Tetragonal La2BiNiO6 from first principles

This crystal was derived from La2TiFeO6 (P4/mmm; itself made from LaTiO3 by substitution) by replacing Fe by Ni, then replacing Ti by Bi.

How was it computed?
We optimised the atoms and lattice with plane-wave PBEsol in VASP, keeping the symmetry. We then ran LDA+U (GPAW; U = 6.2 eV on Ni 3d) on the result. For comparison we relaxed it with the machine-learned potential MACE-MPA-0.

Computing times, on virtual CPUs of a shared server
Method | k-points | One run
PBEsol (VASP) | 9×9×5 | not given
LDA+U (GPAW) | 9×9×5 | 3.9 min on 8 CPUs
MACE-MPA-0 | n/a | under 1 s on 1 CPU
One run is the wall time to compute the 10-atom cell from scratch, at fixed geometry with those k-points, plus any analysis of its bands, orbitals and charges, which differs between methods.

A machine-learned potential finds that this structure, once disturbed, distorts and gains at least 267 meV per atom. The density of states is a broadened average over interpolated bands, and can be 20% or more from the value at the Fermi level itself. PBEsol often misses the gap of magnetic compounds like this one. The spins were started parallel, and another order may lie lower.

What does the calculation predict?
Property | PBEsol | LDA+U | MACE-MPA-0
Formation energy (eV/atom) | −2.000 | n/a | n/a
Spin moment per atom (μB) | 0.04 | 0.19 | n/a
Volume per atom (Å³) | 13.67 | n/a | 14.58
Density of states at E_F (states/eV per atom) | 0.24 | 0.10 | n/a

It has no band gap in PBEsol.

What is known of its stability?
At 0 K, MACE-MPA-0 finds it unstable, with imaginary vibration at the zone centre (down to 243i cm⁻¹).

Where are the atoms?
data_La2BiNiO6
_symmetry_space_group_name_H-M 'P4/mmm'
_symmetry_Int_Tables_number 123
_cell_length_a 4.084
_cell_length_b 4.084
_cell_length_c 8.194
_cell_angle_alpha 90
_cell_angle_beta 90
_cell_angle_gamma 90
loop_
_atom_site_label
_atom_site_fract_x
_atom_site_fract_y
_atom_site_fract_z
O1 0.5 0.5 0.2319
O2 0 0.5 0
O3 0 0.5 0.5
Bi1 0.5 0.5 0.5
Ni1 0.5 0.5 0
La1 0 0 0.205